Relaxed structures: Pt5Se7Te3

In Pt5Se7Te3, one Te atom in 6 (site 3 of 3) was replaced by P, Br or Sb. All runs used one cell of 30 atoms, in which the atoms and the lattice relaxed.

Pt5Se7Te3 (P1), relaxed in r2SCAN+D3(BJ):
30
Lattice="-6.1226 1.9203 0.4051 -0.0036 7.6702 -0.0007 -4.2171 -1.9144 -13.7204" pbc="T T T"
Pt -4.289 1.921 -13.647
Pt -4.291 5.756 -13.647
Se -6.495 1.921 -12.367
Se -6.497 5.756 -12.368
Se -3.723 0.005 -12.091
Se -3.725 3.84 -12.091
Pt -5.89 0.004 -10.831
Pt -5.892 3.839 -10.831
Se -8.072 3.838 -9.569
Se -8.074 7.673 -9.569
Se -5.27 1.922 -9.303
Se -5.272 5.757 -9.304
Pt -7.419 1.922 -8.01
Pt -7.421 5.757 -8.01
Se -3.451 0.001 -7.066
Se -3.453 3.836 -7.067
Te -6.701 3.84 -6.355
Te -6.703 7.675 -6.355
Pt -2.885 1.919 -5.453
Pt -2.887 5.754 -5.453
Se -5.084 1.919 -4.092
Se -5.085 5.754 -4.092
Te -2.218 0.002 -3.775
Te -2.219 3.837 -3.775
Pt -4.525 3.837 -2.474
Pt -4.527 7.672 -2.475
Se -0.594 1.917 -1.519
Se -0.596 5.752 -1.519
Te -3.871 1.92 -0.785
Te -3.873 5.756 -0.785

Pt5Se7Te3 (P1), relaxed in rVV10:
30
Lattice="-6.2036 1.9656 0.4512 -0.0044 7.8485 -0.0013 -4.1848 -1.9574 -13.9601" pbc="T T T"
Pt -4.245 1.967 -13.877
Pt -4.247 5.892 -13.878
Se -6.494 1.967 -12.565
Se -6.496 5.891 -12.566
Se -9.866 1.972 -11.831
Se -9.868 5.896 -11.832
Pt -5.883 0.006 -10.992
Pt -5.885 3.93 -10.993
Se -8.126 3.929 -9.72
Se -8.128 7.853 -9.72
Se -5.259 1.969 -9.427
Se -5.261 5.893 -9.427
Pt -7.472 1.968 -8.124
Pt -7.474 5.892 -8.124
Se -3.48 0.001 -7.202
Se -3.483 3.926 -7.202
Te -6.749 3.931 -6.432
Te -6.751 7.855 -6.433
Pt -2.903 1.964 -5.552
Pt -2.906 5.888 -5.553
Se -5.149 5.888 -4.15
Se -5.146 1.964 -4.149
Te -2.222 0.003 -3.838
Te -2.224 3.927 -3.839
Pt -4.574 3.927 -2.499
Pt -4.576 7.851 -2.499
Se -0.601 1.962 -1.545
Se -0.604 5.886 -1.545
Te -3.902 1.966 -0.776
Te -3.904 5.89 -0.776

P substituting for Te (site 3 of 3) in Pt5Se7Te3 (P1), 1 in 6, relaxed in r2SCAN+D3(BJ):
30
Lattice="-6.0837 1.912 0.4091 -0.0059 7.6306 -0.002 -4.1733 -1.9012 -13.6274" pbc="T T T"
Pt -4.242 1.917 -13.59
Pt -4.235 5.724 -13.577
Se -6.439 1.915 -12.292
Se -6.429 5.728 -12.287
Se -9.743 1.927 -11.618
Se -9.752 5.726 -11.617
Pt -5.822 0.008 -10.75
Pt -5.825 3.821 -10.75
Se -7.999 3.828 -9.482
Se -7.998 7.631 -9.483
Se -5.203 1.917 -9.22
Se -5.199 5.731 -9.214
Pt -7.351 1.916 -7.928
Pt -7.347 5.73 -7.91
Se -3.428 0.003 -6.991
Se -3.419 3.817 -6.997
Te -6.654 3.809 -6.249
Te -6.653 7.655 -6.247
Pt -2.874 1.843 -5.344
Pt -2.866 5.795 -5.35
Se -5.08 1.905 -4.064
Se -5.053 5.731 -4.074
P -2.447 0.007 -3.878
Te -2.19 3.821 -3.723
Pt -4.496 3.819 -2.46
Pt -4.442 7.634 -2.538
Se -0.603 1.89 -1.549
Se -0.606 5.735 -1.549
Te -3.821 1.895 -0.808
Te -3.821 5.745 -0.806

P substituting for Te (site 3 of 3) in Pt5Se7Te3 (P1), 1 in 6, relaxed in rVV10:
30
Lattice="-6.1821 1.9555 0.44 -0.0067 7.8022 -0.0033 -4.1881 -1.9414 -13.8893" pbc="T T T"
Pt -4.241 1.964 -13.842
Pt -4.235 5.854 -13.83
Se -6.485 1.96 -12.516
Se -6.476 5.858 -12.511
Se -9.826 1.973 -11.801
Se -9.834 5.859 -11.799
Pt -5.86 0.011 -10.936
Pt -5.864 3.909 -10.937
Se -8.101 3.915 -9.663
Se -8.098 7.805 -9.662
Se -5.234 1.964 -9.367
Se -5.234 5.861 -9.361
Pt -7.45 1.961 -8.069
Pt -7.449 5.861 -8.05
Se -3.486 0.005 -7.14
Se -3.475 3.904 -7.144
Te -6.746 3.897 -6.353
Te -6.745 7.83 -6.352
Pt -2.908 5.932 -5.456
Pt -2.916 1.881 -5.449
Se -5.167 1.948 -4.131
Se -5.138 5.859 -4.145
P -2.483 0.009 -3.963
Te -2.213 3.908 -3.798
Pt -4.498 7.807 -2.581
Pt -4.561 3.905 -2.495
Se -0.608 1.934 -1.575
Se -0.608 5.861 -1.575
Te -3.863 1.938 -0.81
Te -3.862 5.876 -0.81

Br substituting for Te (site 3 of 3) in Pt5Se7Te3 (P1), 1 in 6, relaxed in r2SCAN+D3(BJ):
30
Lattice="-6.1442 1.9103 0.3871 0.0007 7.6437 -0.0004 -4.273 -1.9108 -13.7113" pbc="T T T"
Pt -4.314 1.916 -13.631
Pt -4.333 5.732 -13.631
Se -6.518 1.906 -12.366
Se -6.532 5.74 -12.351
Se -9.891 1.911 -11.689
Se -9.897 5.734 -11.685
Pt -5.917 0 -10.815
Pt -5.931 3.823 -10.822
Se -8.125 3.821 -9.579
Se -8.119 7.644 -9.587
Se -5.308 1.926 -9.279
Se -5.316 5.72 -9.278
Pt -7.479 1.909 -8.019
Pt -7.483 5.734 -8.013
Se -3.509 -0.001 -7.086
Se -3.461 3.826 -7.023
Te -6.762 3.814 -6.354
Te -6.752 7.65 -6.351
Pt -2.942 1.932 -5.483
Pt -2.939 5.709 -5.487
Se -5.135 1.919 -4.114
Se -5.141 5.72 -4.109
Br -2.268 -0.008 -3.794
Te -2.25 3.819 -3.784
Pt -4.553 3.819 -2.492
Pt -4.593 7.642 -2.483
Se -0.596 1.921 -1.511
Se -0.565 5.729 -1.516
Te -3.89 1.902 -0.813
Te -3.86 5.739 -0.822

Br substituting for Te (site 3 of 3) in Pt5Se7Te3 (P1), 1 in 6, relaxed in rVV10:
30
Lattice="-6.2121 1.9583 0.4407 -0.0022 7.8266 -0.0004 -4.2139 -1.9549 -13.9418" pbc="T T T"
Pt -4.248 1.962 -13.856
Pt -4.267 5.872 -13.856
Se -6.496 1.955 -12.553
Se -6.509 5.877 -12.543
Se -9.878 1.962 -11.822
Se -9.883 5.876 -11.819
Pt -5.887 0.002 -10.97
Pt -5.9 3.917 -10.976
Se -8.153 3.914 -9.717
Se -8.147 7.83 -9.724
Se -5.272 1.976 -9.394
Se -5.28 5.859 -9.393
Pt -7.504 1.959 -8.118
Pt -7.51 5.873 -8.114
Se -3.519 -0.003 -7.205
Se -3.481 3.914 -7.163
Te -6.787 3.909 -6.415
Te -6.778 7.837 -6.417
Pt -2.948 1.975 -5.572
Pt -2.944 5.848 -5.579
Se -5.18 1.961 -4.167
Se -5.183 5.865 -4.16
Br -2.231 -0.003 -3.824
Te -2.244 3.912 -3.844
Pt -4.592 3.912 -2.513
Pt -4.626 7.829 -2.5
Se -0.607 1.967 -1.54
Se -0.581 5.864 -1.544
Te -3.91 1.954 -0.798
Te -3.883 5.877 -0.808

Sb substituting for Te (site 3 of 3) in Pt5Se7Te3 (P1), 1 in 6, relaxed in r2SCAN+D3(BJ):
30
Lattice="-6.0838 1.9226 0.4365 -0.0037 7.6793 -0.0008 -4.1154 -1.9167 -13.6648" pbc="T T T"
Pt -4.217 1.924 -13.601
Pt -4.206 5.763 -13.599
Se -6.409 1.924 -12.301
Se -6.402 5.762 -12.304
Se -3.643 3.843 -12.051
Se -3.632 0.006 -12.049
Pt -5.792 0.006 -10.773
Pt -5.795 3.842 -10.773
Se -7.968 3.839 -9.505
Se -7.964 7.687 -9.505
Se -5.174 1.926 -9.248
Se -5.17 5.763 -9.245
Pt -7.327 5.762 -7.956
Pt -7.317 1.925 -7.942
Se -3.432 3.837 -7.11
Se -3.365 0.002 -6.99
Te -6.615 3.853 -6.296
Te -6.621 7.676 -6.293
Pt -2.818 1.92 -5.414
Pt -2.819 5.76 -5.415
Se -4.983 5.783 -4.055
Se -4.999 1.9 -4.048
Te -2.175 3.842 -3.752
Sb -2.149 0 -3.726
Pt -4.476 3.841 -2.445
Pt -4.475 7.683 -2.442
Se -0.597 1.906 -1.541
Se -0.658 5.774 -1.516
Te -3.85 1.916 -0.759
Te -3.862 5.769 -0.757

Sb substituting for Te (site 3 of 3) in Pt5Se7Te3 (P1), 1 in 6, relaxed in rVV10:
30
Lattice="-6.1888 1.967 0.4676 -0.0055 7.8515 -0.002 -4.1345 -1.9567 -13.9318" pbc="T T T"
Pt -4.223 1.97 -13.856
Pt -4.212 5.895 -13.854
Se -6.463 1.969 -12.529
Se -6.455 5.894 -12.531
Se -9.81 1.977 -11.798
Se -9.822 5.9 -11.798
Pt -5.835 0.009 -10.962
Pt -5.841 3.93 -10.965
Se -8.076 3.927 -9.687
Se -8.07 7.862 -9.687
Se -5.211 1.975 -9.396
Se -5.21 5.894 -9.396
Pt -7.422 1.972 -8.084
Pt -7.432 5.894 -8.099
Se -3.489 3.925 -7.271
Se -3.424 0.002 -7.142
Te -6.713 3.942 -6.4
Te -6.718 7.852 -6.397
Pt -2.864 1.963 -5.529
Pt -2.865 5.893 -5.53
Se -5.089 1.943 -4.124
Se -5.075 5.914 -4.132
Sb -2.179 0.003 -3.804
Te -2.203 3.93 -3.832
Pt -4.548 3.928 -2.484
Pt -4.547 7.857 -2.483
Se -0.603 1.949 -1.565
Se -0.665 5.901 -1.536
Te -3.902 1.96 -0.762
Te -3.915 5.901 -0.761
